Relaxed structures from a DFT study of Ga on Ti's site in BaTiO3 (P4mm)

They can include metastable forms and reference structures, such as a clean host or a free molecule. Learned potentials proposed many of the starting structures, and made any amorphous part.

A periodic cell (Ba12GaO36Ti11, net moment 1 μB), relaxed in DD-RSH-CAM:
60
Lattice="-3.972 -7.944 -4.1134 3.972 -7.944 4.1134 -7.944 3.972 4.1134" pbc="T T T"
Ti -5.926 -5.963 -2.176
O -1.981 -11.916 -2.011
O -3.95 -9.93 -2.015
O -5.964 -7.95 -2.011
O -1.982 -7.954 -2.032
O -4.032 -5.958 -1.974
O -7.957 -5.945 -1.997
O -1.98 -3.962 -2.034
Ga -1.997 -5.959 -1.941
Ba -3.987 -7.952 -0.049
Ba -7.933 -3.981 -0.04
Ba -3.999 -3.961 -0.043
O -1.985 -13.9 0.145
O -5.952 -9.932 0.11
O -1.981 -9.927 0.147
O -9.928 -5.956 0.136
O -1.988 -5.96 0.093
O -1.984 -1.99 0.139
O -5.968 -5.971 0.17
O -5.959 -1.983 0.152
Ti -5.973 -9.932 1.889
Ti -2.011 -9.933 1.933
Ti -2.003 -5.958 1.922
Ti -9.962 -5.931 1.927
Ti -6.01 -1.987 1.948
Ti -2.029 -1.987 1.932
Ti -5.985 -5.954 1.956
O -5.951 -11.876 2.142
O -1.993 -11.9 2.116
O -7.933 -9.928 2.088
O -3.955 -9.921 2.096
O 0.013 -9.933 2.102
O -5.947 -7.976 2.147
O -1.976 -7.928 2.107
O 1.99 -7.936 2.102
O -7.918 -5.967 2.116
O -3.943 -5.971 2.104
O 0.001 -5.957 2.087
O -5.941 -3.987 2.113
O -1.978 -3.987 2.095
O -7.879 -1.989 2.138
O -3.941 -1.996 2.109
O -5.943 0.016 2.105
Ba -7.979 -7.943 4.069
Ba -3.952 -7.935 4.078
Ba 0.001 -7.942 4.059
Ba -7.941 -3.991 4.08
Ba -3.979 -3.986 4.068
Ba 0.01 -3.981 4.055
Ba -7.939 0.02 4.07
Ba -3.984 0.011 4.061
O -5.957 -9.93 4.231
O -5.952 -5.961 4.248
O -1.98 -5.945 4.258
O -5.946 -1.985 4.253
Ti -5.969 -5.99 6.043
Ti -5.966 -1.989 6.041
Ti -1.973 -5.966 6.057
O -3.957 -5.952 6.219
Ba -4.005 -3.978 8.175
